Relaxed structures: Sn2GeSiO8

In Sn2GeSiO8, every Sn atom was replaced by Hf, W or Pb. Each began in the structure of Sn2GeSiO8, and the atoms and the lattice relaxed within its symmetry.

Pb2GeSiO8 (C2/m), held on the lattice of Sn2GeSiO8, relaxed in PBE (VASP):
{"group": "C2/m", "cell": {"a": 9.169, "b": 6.067, "c": 4.606, "beta": 91.19}, "sites": [["Ge", "2a", 0, 0, 0], ["O", "4i", 0.1188, 0, 0.3203], ["O", "4i", 0.1227, 0.5, 0.2973], ["O", "8j", 0.0994, 0.2634, 0.8511], ["Pb", "4f", 0.25, 0.25, 0.5], ["Si", "2b", 0, 0.5, 0]]}
